Magnetic moments of HoGd4Tl3 (I4/mcm)

The starting structure is that of Ho5Tl3 (I4/mcm), with the Ho on one of its sites replaced by Gd.

VASP relaxed the atoms and the lattice in PBE+U, with PBE PAW potentials (Gd, Ho_3, Tl_d), a 520 eV cutoff, Gaussian smearing of 0.1 eV, U = 6 eV on Gd f and 4×4×4 k-points along the computed cell's own vectors. The spins are collinear and spin–orbit coupling is left out, so no moment has an orbital part. An atom's moment is the part within a sphere round it, so the atoms' moments needn't add up to the cell's. In a test, a search of spin orders like the one below ended with antiparallel spins for three in four known antiferromagnets, and with parallel ones for seven in eight ferromagnets.

Computing times, on virtual CPUs of a shared Intel Xeon server
Method | k-points | Work | Runs | Total CPU time
PBE+U (VASP) | 4×4×4 | 1 cell of 16 atoms, relaxed | 7 | 49 h
A total includes any relaxation, mostly from another method's geometry, and further runs for band edges, spin states, other properties or references, whose cells and meshes can differ.

The 4f electrons of Ho are frozen in the core, as in Ho³⁺, so no computed moment includes theirs. By Hund's rules the free ion has 10 μB, from spin and orbit together, and a crystal's field can lower that. The PBE+U formation energy is against the pure elements, each relaxed by the same method, and has no fitted corrections. In a test on known compounds, such values lay typically 0.05 eV per atom from measured enthalpies, and over 0.18 in one case of ten. It doesn't show whether the crystal is stable against other compounds.

Property | Method and value
Net spin moment of the 16-atom cell, without the 4f electrons of Ho | PBE+U gives 61.46 μB
Formation energy | PBE+U gives −0.285 eV/atom
Volume | PBE+U gives 29.96 Å³ per atom

In PBE+U the state given has parallel spins, and no gap or one of under 0.1 eV. Its spins started with sizes of 7 μB on Gd. The crystal was first relaxed from a start with parallel spins, and two other patterns of signs were then tried at that geometry. The first state is the one given. The nearest other had antiparallel spins that don't cancel, with a net moment of 46.36 μB for this cell, and lay 11 meV per atom of Gd above it. An order that wasn't tried may lie lower. The relaxation kept the symmetry of the atoms and their starting spins. Any distortions of under 0.02 Å were then averaged out.

The crystal is tetragonal, I4/mcm (No. 140), with a = 8.158 Å, c = 14.405 Å. These and the sites are of the conventional cell, and the computed one has 16 atoms.

Element | Site | Position | Spin moment in PBE+U, without the 4f electrons of Ho (μB)
Gd | 16l | 0.3386, 0.1614, 0.1528 | 7.07
Ho | 4c | 0, 0, 0 | 0.00
Tl | 8h | 0.1358, 0.3642, 0 | −0.02
Tl | 4a | 0, 0, 1/4 | −0.01